Relaxed structures: In2GaAlN4

In In2GaAlN4, every In atom was replaced by Sc, Y or Sb. Each began in the structure of In2GaAlN4, and the atoms and the lattice relaxed within its symmetry.

In2GaAlN4 (P3m1), relaxed in PBEsol (VASP):
{"group": "P3m1", "cell": {"a": 3.332, "c": 21.894}, "sites": [["Al", "1b", "1/3", "2/3", 0.2564], ["Al", "1b", "1/3", "2/3", 0.7361], ["Ga", "1b", "1/3", "2/3", 0.5064], ["Ga", "1c", "2/3", "1/3", 0.6223], ["In", "1b", "1/3", "2/3", 0.9967], ["In", "1c", "2/3", "1/3", 0.1329], ["In", "1c", "2/3", "1/3", 0.3804], ["In", "1c", "2/3", "1/3", 0.8603], ["N", "1b", "1/3", "2/3", 0.171], ["N", "1b", "1/3", "2/3", 0.4186], ["N", "1b", "1/3", "2/3", 0.65], ["N", "1b", "1/3", "2/3", 0.8989], ["N", "1c", "2/3", "1/3", 0.0351], ["N", "1c", "2/3", "1/3", 0.2808], ["N", "1c", "2/3", "1/3", 0.5335], ["N", "1c", "2/3", "1/3", 0.7605]]}

Sc2GaAlN4 (P3m1), relaxed in PBEsol (VASP):
{"group": "P3m1", "cell": {"a": 3.317, "c": 21.037}, "sites": [["Al", "1b", "1/3", "2/3", 0.2539], ["Al", "1b", "1/3", "2/3", 0.7414], ["Ga", "1b", "1/3", "2/3", 0.5037], ["Ga", "1c", "2/3", "1/3", 0.624], ["N", "1b", "1/3", "2/3", 0.1649], ["N", "1b", "1/3", "2/3", 0.4112], ["N", "1b", "1/3", "2/3", 0.6508], ["N", "1b", "1/3", "2/3", 0.9005], ["N", "1c", "2/3", "1/3", 0.0337], ["N", "1c", "2/3", "1/3", 0.2783], ["N", "1c", "2/3", "1/3", 0.5302], ["N", "1c", "2/3", "1/3", 0.766], ["Sc", "1b", "1/3", "2/3", 0.0007], ["Sc", "1c", "2/3", "1/3", 0.134], ["Sc", "1c", "2/3", "1/3", 0.3795], ["Sc", "1c", "2/3", "1/3", 0.8673]]}

Y2GaAlN4 (P3m1), relaxed in PBEsol (VASP):
{"group": "P3m1", "cell": {"a": 3.447, "c": 22.217}, "sites": [["Al", "1b", "1/3", "2/3", 0.259], ["Al", "1b", "1/3", "2/3", 0.7292], ["Ga", "1b", "1/3", "2/3", 0.509], ["Ga", "1c", "2/3", "1/3", 0.6207], ["N", "1b", "1/3", "2/3", 0.1757], ["N", "1b", "1/3", "2/3", 0.4223], ["N", "1b", "1/3", "2/3", 0.6443], ["N", "1b", "1/3", "2/3", 0.8955], ["N", "1c", "2/3", "1/3", 0.0372], ["N", "1c", "2/3", "1/3", 0.2818], ["N", "1c", "2/3", "1/3", 0.5325], ["N", "1c", "2/3", "1/3", 0.7523], ["Y", "1b", "1/3", "2/3", 0.9982], ["Y", "1c", "2/3", "1/3", 0.14], ["Y", "1c", "2/3", "1/3", 0.3859], ["Y", "1c", "2/3", "1/3", 0.8564]]}

Sc2GaAlN4 (P3m1), held on the lattice of In2GaAlN4, relaxed in PBEsol (VASP):
{"group": "P3m1", "cell": {"a": 3.332, "c": 21.892}, "sites": [["Al", "1b", "1/3", "2/3", 0.2534], ["Al", "1b", "1/3", "2/3", 0.7401], ["Ga", "1b", "1/3", "2/3", 0.5035], ["Ga", "1c", "2/3", "1/3", 0.6232], ["N", "1b", "1/3", "2/3", 0.166], ["N", "1b", "1/3", "2/3", 0.4126], ["N", "1b", "1/3", "2/3", 0.6514], ["N", "1b", "1/3", "2/3", 0.9008], ["N", "1c", "2/3", "1/3", 0.0342], ["N", "1c", "2/3", "1/3", 0.2794], ["N", "1c", "2/3", "1/3", 0.5314], ["N", "1c", "2/3", "1/3", 0.7663], ["Sc", "1b", "1/3", "2/3", 0.9995], ["Sc", "1c", "2/3", "1/3", 0.133], ["Sc", "1c", "2/3", "1/3", 0.3793], ["Sc", "1c", "2/3", "1/3", 0.8661]]}
